NaMg2InSe4 (Ama2)

NaMg2InSe4 was derived from NaMg2InSe4 (I-42m) by rearranging the Mg and In atoms into a pattern of space group Ama2.

How was it computed?
VASP relaxed the cell in PBEsol, with PBE PAW potentials (Na_pv, Mg, Se, In_d), a 450 eV cutoff, Gaussian smearing of 0.02 eV. That geometry also served for the hybrid HSE06 (VASP). A copy was also relaxed with the machine-learned potential PET-MAD-S 1.6+D3(BJ).

Computing times, on virtual CPUs of a shared Intel Xeon server
Method | k-points | One run
PBEsol (VASP) | 4×4×3 | 2.5 min on 2 CPUs
r2SCAN (VASP) | 4×4×3 | 2.6 min on 4 CPUs
TASK (VASP) | 4×4×3 | 18 min on 2 CPUs
r2SCANh (VASP) | 2×2×2 | 90 s on 12 CPUs
HSE06 (VASP) | 2×2×2 | 98 s on 12 CPUs
PET-MAD-S 1.6+D3(BJ) | n/a | under 1 s on 1 CPU
One run is the wall time to compute the 16-atom cell from scratch, at fixed geometry with those k-points, plus any analysis of its bands, orbitals and charges, which differs between methods.

Where are the atoms?
{"space_group": "Ama2 (No. 40)", "abc_angstrom": [8.555, 8.556, 12.265], "angles": [90, 90, 90], "sites": [["Na", "4b", 0.25, 0.2396, 0.7495], ["Mg", "4a", 0, 0, 0.5067], ["In", "4a", 0, 0, 0.9943], ["Se", "4b", 0.25, 0.4839, 0.1164], ["Se", "4b", 0.25, 0.0134, 0.1222], ["Se", "8c", 0.0149, 0.2463, 0.3805], ["Mg", "4b", 0.25, 0.2628, 0.2498]]}

What does the calculation predict?
Property | Method and value
Band gap (eV) | PBEsol gives 0.99, HSE06 gives 2.05
Formation energy (eV/atom) | PBEsol gives −0.953, PET-MAD-S 1.6+D3(BJ) gives −1.199
Volume per atom (Å³) | PBEsol gives 28.06, PET-MAD-S 1.6+D3(BJ) gives 27.71
Bulk modulus (GPa) | PET-MAD-S 1.6+D3(BJ) gives 41

In PBEsol the gap is direct in this ordered cell; the valence edge is mainly Se p; the conduction edge is mainly In s, Se s and Se p.

What is known of its stability?
At 0 K, PET-MAD-S 1.6+D3(BJ) finds no imaginary vibration at the zone centre. In PBEsol another ordering, of space group I-42m, lies 23 meV/atom lower.